Relaxed structures: TiN

In TiN, one N atom in 18 was replaced by O or Cl. All runs used one cell of 36 atoms, in which the atoms and the lattice relaxed.

O substituting for N in TiN (P63/mmc), 1 in 18, relaxed in PBEsol (Quantum ESPRESSO):
{"group": "R-3m", "cell": {"a": 8.724, "c": 15.231}, "sites": [["N", "3b", 0, 0, 0.5], ["N", "6c", 0, 0, 0.1653], ["N", "6c", 0, 0, 0.3333], ["N", "18f", 0, 0.3317, 0], ["N", "18g", 0, 0.3336, 0.5], ["O", "3a", 0, 0, 0], ["Ti", "18h", 0.1083, 0.5541, 0.5808], ["Ti", "18h", 0.1106, 0.5553, 0.2498], ["Ti", "18h", 0.1109, 0.2219, 0.2502]]}

Cl substituting for N in TiN (P63/mmc), 1 in 18, relaxed in PBEsol (Quantum ESPRESSO):
{"group": "R-3m", "cell": {"a": 8.795, "c": 15.43}, "sites": [["Cl", "3a", 0, 0, 0], ["N", "3b", 0, 0, 0.5], ["N", "6c", 0, 0, 0.1676], ["N", "6c", 0, 0, 0.334], ["N", "18f", 0, 0.3334, 0], ["N", "18g", 0, 0.3296, 0.5], ["Ti", "18h", 0.0956, 0.5478, 0.5762], ["Ti", "18h", 0.1105, 0.2209, 0.2514], ["Ti", "18h", 0.1109, 0.5554, 0.2493]]}

Cl substituting for N in TiN (P63/mmc), 1 in 18, relaxed in r2SCAN (VASP):
{"group": "R-3m", "cell": {"a": 8.865, "c": 15.599}, "sites": [["Cl", "3a", 0, 0, 0], ["N", "3b", 0, 0, 0.5], ["N", "6c", 0, 0, 0.1677], ["N", "6c", 0, 0, 0.3343], ["N", "18f", 0, 0.3335, 0], ["N", "18g", 0, 0.3296, 0.5], ["Ti", "18h", 0.0942, 0.5471, 0.5761], ["Ti", "18h", 0.11, 0.22, 0.2516], ["Ti", "18h", 0.1107, 0.5554, 0.2491]]}
